Crystal record: Mn5Co6Zn (Cmmm)

Mn5Co6Zn was derived from Mn5Co6Al (Cmmm) by replacing Al by Zn.

PBEsol: plane-wave DFT (VASP), gave the structure

Computing times, on virtual CPUs of a shared Intel Xeon server
Method | k-points | One run
PBEsol (VASP) | 9×9×6 | not given
r2SCAN (VASP) | 9×9×6 | not given
PBEsol+DMFT (w2dynamics) | 10×6×10 | 16 min on 16 CPUs
One run is the wall time to compute the 12-atom cell from scratch, at fixed geometry with those k-points, plus any analysis of its bands, orbitals and charges, which differs between methods. DMFT's k-points and times are for primitive cells, which can have fewer atoms, and one run covers its bands and all the iterations of its loop.

The formation energy's elemental references include antiferromagnetic fcc Mn. The density of states is a broadened average over interpolated bands, and can be 20% or more from the value at the Fermi level itself. The spins were started parallel, and another order may lie lower.

Orthorhombic, Cmmm (No. 65), with a = 3.961 Å, b = 11.884 Å, c = 5.617 Å
Zn 2d (0, 0, 1/2)
Mn 2a (0, 0, 0), 4i (0, 0.3336, 0), 4j (0, 0.3365, 1/2)
Co 4l (0, 1/2, 0.238), 8n (0, 0.1698, 0.245)

Property | PBEsol
Formation energy (eV/atom) | −0.002
Spin moment per atom (μB) | 1.59
Volume per atom (Å³) | 11.02
Density of states within 0.4 eV of E_F (states/eV per atom) | 0.85

It has no band gap in PBEsol, and the states at the Fermi level are mainly Mn d and Co d. In Quantum ESPRESSO, PBEsol gives a density of states within 0.4 eV of E_F of 0.92 states/eV per atom. The machine-learned potential SevenNet-l3i5 has no result, as it relaxes the crystal to another structure. Dynamical mean-field theory (PBEsol+DMFT in w2dynamics; U = 7.3 eV and J = 0.88 eV on Co d; U = 6 eV and J = 0.76 eV on Mn d) describes the paramagnet at 600 K. Such results depend on U and J. The paramagnet is a bad metal, in which d electrons of Mn scatter too strongly to form quasiparticles, so it has no mass enhancement. It has unscreened d moments of up to 3.2 μB.